Ti3IrSi4 (Pm)

The starting structure is that of TiSi (Pnma), with 1/4 of the Ti replaced by Ir in one ordered arrangement.

The geometry is from PBEsol (VASP, 500 eV cutoff) under symmetry constraints. Single-point runs followed with r2SCAN (GPAW). Values from the machine-learned potential PET-MAD-S 1.6 follow a separate relaxation.

Computing times, on virtual CPUs of a shared server
Method | k-points | One run
PBEsol (VASP) | 8×10×6 | not given
r2SCAN (GPAW) | 8×10×6 | 6.2 min on 8 CPUs
PET-MAD-S 1.6 | n/a | under 1 s on 1 CPU
One run is the wall time to compute the 8-atom cell from scratch, at fixed geometry with those k-points, plus any analysis of its bands, orbitals and charges, which differs between methods.

The density of states is a broadened average over interpolated bands, and can be 20% or more from the value at the Fermi level itself. The k-mesh alone can make changes of about 3% in the density of states, so its trend here is hardly resolved. A review of the runs doubts the density of states, as the average over energy may be far from the value at the Fermi level itself, and can even change the other way.

The crystal is monoclinic (Pm). Its primitive cell in POSCAR format:
Ti3IrSi4
1.0
4.8982 0 -0.0662
0 3.7656 0
-0.0874 0 6.1376
Si Ti Ir
4 3 1
Direct
0.8451 0.5 0.5337
0.15 0 0.4484
0.3589 0 0.9548
0.645 0.5 0.0584
0.3607 0.5 0.6772
0.8736 0 0.8264
0.14 0.5 0.1744
0.6269 0 0.3267

Property | Method and value
Formation energy (eV/atom) | PBEsol gives −0.706, PET-MAD-S 1.6 gives −0.651
Bulk modulus (GPa) | PET-MAD-S 1.6 gives 146
Density of states within 0.4 eV of E_F (states/eV per atom) | PBEsol gives 0.56, r2SCAN gives 0.51

At 0 K, PET-MAD-S 1.6 finds no imaginary vibration in a supercell of 64 atoms.